Computed properties of WMo4S10 (Cm)

The starting structure is that of MoS2 (R3m), with 1/5 of the Mo replaced by W in one ordered arrangement.

Structure relaxed by PBE+D3(BJ) in the program VASP. Also run on that structure: GLLB-SC (GPAW). Relaxed separately: the machine-learned potential PET-OMat-S+D3(BJ).

Computing times, on virtual CPUs of a shared server
Method | k-points | One run
PBE+D3(BJ) (VASP) | 8×8×2 | not given
GLLB-SC (GPAW) | 8×8×2 | 13 min on 8 CPUs
PET-OMat-S+D3(BJ) | n/a | under 1 s on 1 CPU
One run is the wall time to compute the 15-atom cell from scratch, at fixed geometry with those k-points, plus any analysis of its bands, orbitals and charges, which differs between methods.

Spin-orbit coupling is left out of the properties listed below, though the crystal holds W. The formation energy's elemental references include the S8 molecule.

The crystal is monoclinic (Cm). Its primitive cell in extended XYZ format, in Å:
15
Lattice="0 -3.1533 0 0.5032 1.5766 7.5113 -10.9001 0 0.0007" pbc="T T T"
S -4.158 0 6.312
S -2.434 0 3.695
S -0.096 -1.577 1.803
S -8.773 0 6.706
S -6.442 -1.577 4.81
S -4.718 -1.577 2.192
S -2.375 0 0.303
S -0.152 -1.577 5.203
S -8.718 0 3.307
S -6.998 0 0.695
Mo -10.393 -1.577 7.509
Mo -6.339 0 3
Mo -1.769 0 6.009
Mo -8.616 -1.577 1.5
W -4.062 -1.577 4.499

Property | PBE+D3(BJ) | GLLB-SC | PET-OMat-S+D3(BJ)
Band gap (eV) | 0.80 | 1.23 | n/a
Formation energy (eV/atom) | −0.996 | n/a | −0.999
Volume per atom (Å³) | 17.21 | n/a | 17.49
Bulk modulus (GPa) | n/a | n/a | 58

In PBE+D3(BJ) the gap is indirect; the valence edge is mainly Mo d and S p; the conduction edge is mainly Mo d.

At 0 K, PET-OMat-S+D3(BJ) finds no imaginary vibration in a supercell of 60 atoms.